Relaxed structures: NbN

Hydrostatic pressure was applied to NbN. The atoms and the lattice relaxed at each pressure.

NbN (P-6m2), relaxed in rSCAN (VASP):
{"group": "P-6m2", "cell": {"a": 2.969, "c": 2.894}, "sites": [["N", "1e", "2/3", "1/3", 0], ["Nb", "1b", 0, 0, 0.5]]}

NbN (P-6m2), at 3 GPa, relaxed in r2SCAN (VASP):
{"group": "P-6m2", "cell": {"a": 2.943, "c": 2.869}, "sites": [["N", "1e", "2/3", "1/3", 0], ["Nb", "1b", 0, 0, 0.5]]}

NbN (P-6m2), at 3 GPa, relaxed in rSCAN (VASP):
{"group": "P-6m2", "cell": {"a": 2.959, "c": 2.887}, "sites": [["N", "1e", "2/3", "1/3", 0], ["Nb", "1b", 0, 0, 0.5]]}

NbN (P-6m2), at 3 GPa, relaxed in PBE (CP2K):
{"group": "P-6m2", "cell": {"a": 2.951, "c": 2.875}, "sites": [["N", "1e", "2/3", "1/3", 0], ["Nb", "1b", 0, 0, 0.5]]}

NbN (P-6m2), at 6 GPa, relaxed in r2SCAN (VASP):
{"group": "P-6m2", "cell": {"a": 2.934, "c": 2.862}, "sites": [["N", "1e", "2/3", "1/3", 0], ["Nb", "1b", 0, 0, 0.5]]}

NbN (P-6m2), at 6 GPa, relaxed in rSCAN (VASP):
{"group": "P-6m2", "cell": {"a": 2.95, "c": 2.88}, "sites": [["N", "1e", "2/3", "1/3", 0], ["Nb", "1b", 0, 0, 0.5]]}

NbN (P-6m2), at 6 GPa, relaxed in PBE (CP2K):
{"group": "P-6m2", "cell": {"a": 2.942, "c": 2.868}, "sites": [["N", "1e", "2/3", "1/3", 0], ["Nb", "1b", 0, 0, 0.5]]}

NbN (P-6m2), at 9 GPa, relaxed in r2SCAN (VASP):
{"group": "P-6m2", "cell": {"a": 2.926, "c": 2.855}, "sites": [["N", "1e", "2/3", "1/3", 0], ["Nb", "1b", 0, 0, 0.5]]}

NbN (P-6m2), at 9 GPa, relaxed in rSCAN (VASP):
{"group": "P-6m2", "cell": {"a": 2.941, "c": 2.873}, "sites": [["N", "1e", "2/3", "1/3", 0], ["Nb", "1b", 0, 0, 0.5]]}

NbN (P-6m2), at 9 GPa, relaxed in PBE (CP2K):
{"group": "P-6m2", "cell": {"a": 2.933, "c": 2.861}, "sites": [["N", "1e", "2/3", "1/3", 0], ["Nb", "1b", 0, 0, 0.5]]}

NbN (P-6m2), at 12 GPa, relaxed in r2SCAN (VASP):
{"group": "P-6m2", "cell": {"a": 2.917, "c": 2.849}, "sites": [["N", "1e", "2/3", "1/3", 0], ["Nb", "1b", 0, 0, 0.5]]}

NbN (P-6m2), at 12 GPa, relaxed in rSCAN (VASP):
{"group": "P-6m2", "cell": {"a": 2.933, "c": 2.867}, "sites": [["N", "1e", "2/3", "1/3", 0], ["Nb", "1b", 0, 0, 0.5]]}
